Relaxed structures: Cu2ZnGeTe4

In Cu2ZnGeTe4, a fraction x of the Te atoms was replaced by Se. Every composition used one cell of 8 atoms with 4 of these sites, and the atoms and the lattice relaxed.

Cu2ZnGeTeSe3 (P1), relaxed in PBEsol (VASP):
8
Lattice="-2.8483 2.8136 5.643 2.8102 -2.8425 5.6383 2.8624 2.8566 -5.6576" pbc="T T T"
Se 1.395 1.399 -1.411
Se 4.251 1.354 1.415
Ge -0.055 2.766 2.843
Cu 2.885 0.056 2.887
Se 1.441 1.428 4.238
Cu 2.735 -2.755 5.565
Zn 0.058 -0.09 5.591
Te -1.446 1.467 7.023

Cu2ZnGeSe4 (I-4), relaxed in r2SCAN (VASP):
{"group": "I-4", "cell": {"a": 5.602, "c": 11.112}, "sites": [["Cu", "2a", 0, 0, 0], ["Cu", "2d", 0, 0.5, 0.75], ["Ge", "2c", 0, 0.5, 0.25], ["Se", "8g", 0.2452, 0.7538, 0.1256], ["Zn", "2b", 0, 0, 0.5]]}
